BaMoS3 (Pm-3m)

This crystal was derived from BaMoO3 (Pm-3m) by replacing O by S.

Method
r2SCAN: meta-GGA DFT (our DFT code), gave the structure
HSE06: hybrid DFT (our DFT code), relaxed for itself
PBEsol: plane-wave DFT (GPAW), relaxed for itself

Computing times, on virtual CPUs of a shared AMD EPYC server
Method | k-points | One run
r2SCAN (our DFT code) | 8×8×8 | 26 s on 1 CPU
r2SCAN (VASP) | 8×8×8 | not given
PBEsol (GPAW) | 8×8×8 | not given
rMS-RPBEl (VASP) | 8×8×8 | not given
HSE06 (our DFT code) | 7×7×7 | 32 s on 4 CPUs
HSE12 (our DFT code) | 7×7×7 | 31 s on 4 CPUs
RPA@r2SCAN (VASP) | n/a | not given
PBEsol+DMFT (w2dynamics) | 12×12×12 | not given
One run is the wall time to compute the 5-atom cell from scratch, at fixed geometry with those k-points, plus any analysis of its bands, orbitals and charges, which differs between methods. The RPA's time for a cell covers about twenty starts of its program, on the primitive cell and several k-meshes, which count as one run. DMFT's k-points and times are for primitive cells, which can have fewer atoms, and one run covers its bands and all the iterations of its loop.

A machine-learned potential finds that this structure, once disturbed, distorts and gains at least 31 meV per atom. The formation energy's elemental references include the S8 molecule. HSE06 tends to make a metal's bands too wide and its moments too large, so a GGA is often nearer to measurement. The density of states is a broadened average over interpolated bands, and can be 20% or more from the value at the Fermi level itself.

Structure
data_BaMoS3
_symmetry_space_group_name_H-M 'Pm-3m'
_symmetry_Int_Tables_number 221
_cell_length_a 4.794
_cell_length_b 4.794
_cell_length_c 4.794
_cell_angle_alpha 90
_cell_angle_beta 90
_cell_angle_gamma 90
loop_
_atom_site_label
_atom_site_fract_x
_atom_site_fract_y
_atom_site_fract_z
S1 0 0.5 0.5
Mo1 0.5 0.5 0.5
Ba1 0 0 0

Properties
Property | r2SCAN | HSE06 | PBEsol
Formation energy (eV/atom) | −1.311 | −1.109 | −1.172
Volume per atom (Å³) | 22.04 | 21.64 | 21.37
Bulk modulus (GPa) | 94 | 97 | 98
Density of states at E_F (states/eV per atom) | 0.52 | 0.43 | 0.52
Shear modulus (GPa) | 37 | n/a | 38

It has no band gap in r2SCAN, and the states at the Fermi level are mainly Mo d and S p. It has none in HSE06 or HSE12 either. With 11×11×11 k-points in place of 8×8×8, r2SCAN gives a shear modulus of 43 GPa. Dynamical mean-field theory (PBEsol+DMFT in w2dynamics; U = 3.7 eV and J = 0.53 eV on Mo d; a static U of 3 eV on S p) describes the paramagnet at 600 K. Such results depend on U and J, and some true Mott insulators stay metals. The paramagnet is a Fermi liquid. It has a mass enhancement of 1.3 and no large unscreened d moment.

Stability
At 0 K, PBEsol finds no imaginary vibration at the zone centre, though the machine-learned potential PET-MAD-S 1.6 finds it unstable, with imaginary vibration in a supercell of 40 atoms (down to 71i cm⁻¹). The RPA's numerical error is about 5 meV per atom in a crystal with a clear gap and 15 in one without, or at times three times that, so it doesn't resolve smaller differences. In RPA@r2SCAN (VASP), at the r2SCAN geometry, this crystal's formation energy from the elements is −1.319 eV/atom.